Crystal record: In2Ga2AsSc3N8 (Pm)

This crystal was modelled from In2Ga3Al3N8 (Pm; itself made from InGa3N4 by substitution) by replacing Al by Sc, then replacing 33.3% of the Ga by As in an ordered pattern.

We optimised the atoms and lattice with plane-wave r2SCAN in VASP, keeping the symmetry. For comparison we relaxed it with PBEsol (VASP) and the machine-learned potential SevenNet-l3i5.

Computing times, on virtual CPUs of a shared Intel Xeon server
Method | k-points | One run
r2SCAN (VASP) | 6×10×3 | 3.7 min on 8 CPUs
PBEsol (VASP) | 6×10×3 | 3 min on 6 CPUs
SCAN (VASP) | 6×10×3 | 5.1 min on 8 CPUs
SevenNet-l3i5 | n/a | 1.1 s on 1 CPU
One run is the wall time to compute the 16-atom cell from scratch, at fixed geometry with those k-points, plus any analysis of its bands, orbitals and charges, which differs between methods.

A machine-learned potential finds that this structure, once disturbed, distorts and gains at least 39 meV per atom. The density of states is a broadened average over interpolated bands, and can be 20% or more from the value at the Fermi level itself.

The crystal is monoclinic (Pm). Its primitive cell in POSCAR format:
In2Ga2AsSc3N8
1.0
6.1468 0 -0.0137
0 3.5089 0
-0.0322 0 10.2019
N Sc As Ga In
8 3 1 2 2
Direct
0.1565 0.5 0.0626
0.1966 0.5 0.5624
0.9902 0 0.3197
0.9893 0 0.759
0.6734 0 0.0695
0.6446 0 0.5444
0.5147 0.5 0.3048
0.502 0.5 0.8017
0.161 0.5 0.2677
0.9968 0 0.5292
0.6511 0 0.7463
0.1789 0.5 0.7498
0.6797 0 0.2648
0.5064 0.5 0.4964
0.9961 0 0.9901
0.4963 0.5 0.0153

At 0 K, SevenNet-l3i5 finds it unstable, with imaginary vibration at the zone centre (down to 158i cm⁻¹).

Method | Formation energy (eV/atom) | Volume per atom (Å³) | Density of states within 0.4 eV of E_F (states/eV per atom)
r2SCAN | −0.733 | 13.75 | 0.04
PBEsol | −0.664 | 13.58 | 0.05
SevenNet-l3i5 | −0.612 | 14.05 | n/a

It has no band gap in r2SCAN.